Crystal record: IrCo6Ti5 (Cmmm)

This crystal was derived from IrCo6Ni5 (Cmmm) by replacing Ni by Ti.

How was it computed?
We optimised the atoms and lattice with plane-wave r2SCAN, keeping the symmetry. We then ran the hybrid HSE06 on the result. For comparison we relaxed it with PBEsol and the machine-learned potential SevenNet-l3i5.

Computing times, on virtual CPUs of a shared AMD EPYC server
Method | k-points | One run
r2SCAN | 10×10×5 | 3.1 min on 1 CPU
PBEsol | 10×10×5 | 1.8 min on 1 CPU
r2SCAN+rVV10 | 10×10×5 | 95 s on 1 CPU
HSE06 | 10×10×5 | 73 s on 16 CPUs
HSE12 | 10×10×5 | 63 s on 16 CPUs
SevenNet-l3i5 | n/a | under 1 s on 1 CPU
PBEsol+DMFT (w2dynamics) | 10×6×10 | not given
One run is the wall time to compute the 12-atom cell from scratch, at fixed geometry with those k-points, plus any analysis of its bands, orbitals and charges, which differs between methods. DMFT's k-points and times are for primitive cells, which can have fewer atoms, and one run covers its bands and all the iterations of its loop.

The cell's proportions changed by 32% as it relaxed. A machine-learned potential finds that this structure, once disturbed, distorts and gains at least 15 meV per atom. The properties listed below are for a state with no moment on Co. HSE06 tends to make a metal's bands too wide and its moments too large, so a GGA is often nearer to measurement. The density of states is a broadened average over interpolated bands, and can be 20% or more from the value at the Fermi level itself.

Where are the atoms?
data_IrCo6Ti5
_symmetry_space_group_name_H-M 'Cmmm'
_symmetry_Int_Tables_number 65
_cell_length_a 4.009
_cell_length_b 12.025
_cell_length_c 6.295
_cell_angle_alpha 90
_cell_angle_beta 90
_cell_angle_gamma 90
loop_
_atom_site_label
_atom_site_fract_x
_atom_site_fract_y
_atom_site_fract_z
Co1 0 0 0.2126
Co2 0 0.3288 0.2492
Ti1 0 0.5 0
Ti2 0 0.1693 0
Ti3 0 0.1486 0.5
Ir1 0 0.5 0.5

What does the calculation predict?
Formation energy (eV/atom): r2SCAN gives −0.291, PBEsol gives −0.415, SevenNet-l3i5 gives −0.410
Volume per atom (Å³): r2SCAN gives 12.64, PBEsol gives 12.44, SevenNet-l3i5 gives 13.06
Bulk modulus (GPa): SevenNet-l3i5 gives 181
Density of states within 0.4 eV of E_F (states/eV per atom): r2SCAN gives 0.83, HSE06 gives 0.43, PBEsol gives 0.92
Highest phonon at Γ (cm⁻¹): PBEsol gives 330, SevenNet-l3i5 gives 234

It has no band gap in r2SCAN, and the states at the Fermi level are mainly Co d and Ti d. It has none in HSE06 or HSE12 either. Dynamical mean-field theory (PBEsol+DMFT in w2dynamics; U = 7.3 eV and J = 0.88 eV on Co d; U = 3.7 eV and J = 0.57 eV on Ti d) describes the paramagnet at 600 K. Such results depend on U and J. The paramagnet is a Fermi liquid. It has a mass enhancement of 1.4 and no large unscreened d moment.

What is known of its stability?
At 0 K, PBEsol finds no imaginary vibration at the zone centre.